Computed properties of MnFe2Pd (I4/mmm)

This crystal was built from MnFe2Ni (I4/mmm) by replacing Ni by Pd.

Method
Our DFT code relaxed the cell in PBEsol, with our DFT code's soft PAW datasets, plane waves to 420 eV, Gaussian smearing of 0.1 eV. A copy was also relaxed with the machine-learned potential MACE-MPA-0 and r2SCAN (our DFT code).

Computing times, on virtual CPUs of a shared AMD EPYC server
Method | k-points | One run
PBEsol (our DFT code) | 16×16×16 | 78 s on 1 CPU
r2SCAN (our DFT code) | 16×16×16 | 99 s on 1 CPU
OFR2 (VASP) | 16×16×16 | not given
RPA@PBEsol (VASP) | n/a | not given
MACE-MPA-0 | n/a | under 1 s on 1 CPU
PBEsol+DMFT (w2dynamics) | 18×18×18 | not given
One run is the wall time to compute the 4-atom cell from scratch, at fixed geometry with those k-points, plus any analysis of its bands, orbitals and charges, which differs between methods. The RPA's time for a cell covers about twenty starts of its program, on the primitive cell and several k-meshes, which count as one run. DMFT's k-points and times are for primitive cells, which can have fewer atoms, and one run covers its bands and all the iterations of its loop.

The formation energy's elemental references include antiferromagnetic fcc Mn. Bulk MnFe2Pd was computed with parallel spins. At its relaxed geometry under PBEsol, the lower of two antiparallel starts ends about 65 meV per magnetic atom lower, so the moment, gap and stability given are not the ground state's.

Structure
The crystal is tetragonal (I4/mmm). Its primitive cell in JSON:
{"lattice_angstrom": [[-1.7863, 1.7863, 3.9985], [1.7863, -1.7863, 3.9985], [1.7863, 1.7863, -3.9985]], "species": ["Mn", "Fe", "Fe", "Pd"], "fractional": [[0.0, 0.0, 0.0], [0.75, 0.25, 0.5], [0.25, 0.75, 0.5], [0.5, 0.5, 0.0]]}

Properties
Property | Method and value
Formation energy (eV/atom) | PBEsol gives 0.169, MACE-MPA-0 gives 0.044, r2SCAN gives −0.034
Spin moment per atom (μB) | PBEsol gives 2.22, r2SCAN gives 2.48
Volume per atom (Å³) | PBEsol gives 12.76, MACE-MPA-0 gives 13.01, r2SCAN gives 13.58
Bulk modulus (GPa) | MACE-MPA-0 gives 144

It has no band gap in PBEsol, and the states at the Fermi level are mainly Fe d and Mn d. Dynamical mean-field theory (PBEsol+DMFT in w2dynamics; U = 6.6 eV and J = 0.82 eV on Fe d; U = 6 eV and J = 0.76 eV on Mn d; U = 5.1 eV and J = 0.7 eV on Pd d) describes the paramagnet at 600 K. Such results depend on U and J. The paramagnet is a bad metal, in which d electrons of Mn and Fe scatter too strongly to form quasiparticles, so it has no mass enhancement. It has unscreened d moments of up to 3.4 μB.

Stability
At 0 K, PBEsol finds it unstable against strain. In PBEsol it is unstable against its elements. The RPA's numerical error is about 5 meV per atom in a crystal with a clear gap and 15 in one without (40 in a magnetic metal), or at times three times that, so it doesn't resolve smaller differences. Its formation energies count from magnetic elements whose own energies can be 0.1 to 0.2 eV per atom off. In RPA@PBEsol (VASP), at the PBEsol geometry and so with some strain energy, this crystal's formation energy from the elements is −0.014 eV/atom.